Na3Li2I5 (Imm2)

Na3Li2I5 was built from Cs3Li2Br5 (Imm2) by replacing Br by I, then replacing Cs by Na.

Method
We optimised the atoms and lattice with plane-wave r2SCAN in our DFT code, keeping the symmetry. We then ran LDA (VASP) on the result. For comparison we relaxed it with PBEsol (our DFT code) and the machine-learned potential MACE-MPA-0.

Computing times, on virtual CPUs of a shared AMD EPYC server
Method | k-points | One run
r2SCAN (our DFT code) | 6×6×6 | 2.7 min on 1 CPU
PBEsol (our DFT code) | 6×6×6 | 92 s on 1 CPU
LDA (VASP) | 6×6×6 | not given
HSE06 (VASP) | 3×3×3 | not given
MACE-MPA-0 | n/a | under 1 s on 1 CPU
One run is the wall time to compute the 10-atom cell from scratch, at fixed geometry with those k-points, plus any analysis of its bands, orbitals and charges, which differs between methods.

The cell's proportions changed by 51% as it relaxed. Spin-orbit coupling is left out of the properties listed below, though the crystal holds I. The formation energy's elemental references include the I2 molecule.

Structure
The crystal is orthorhombic, Imm2 (No. 44), with a = 4.227 Å, b = 21.411 Å, c = 7.536 Å. Its sites are Li 4d (0, 0.2844, 0.452); I 2b (0, 1/2, 0.090), 4d (0, 0.2890, 0.079), 4d (0, 0.4006, 0.595); Na 2a (0, 0, 0.922), 4d (0, 0.1021, 0.417). Na has 6 I at 3.22 to 3.37 Å; Li has 4 I at 2.71 to 2.81 Å.

Properties
Band gap (eV): r2SCAN gives 4.04, PBEsol gives 3.31, LDA gives 3.08
Formation energy (eV/atom): r2SCAN gives −1.514, PBEsol gives −1.360, MACE-MPA-0 gives −1.341
Volume per atom (Å³): r2SCAN gives 34.10, PBEsol gives 32.95, MACE-MPA-0 gives 35.11
Bulk modulus (GPa): PBEsol gives 16
Harmonic-mean electron mass (m_e): r2SCAN gives 0.317, PBEsol gives 0.292, LDA gives 0.289
Long-wavelength refractive index: r2SCAN gives 1.76, PBEsol gives 1.84

In r2SCAN the gap is direct; the valence edge is mainly I p; the conduction edge is mainly Na s and I s.

Stability
At 0 K, r2SCAN finds a vibration that is very soft or unstable.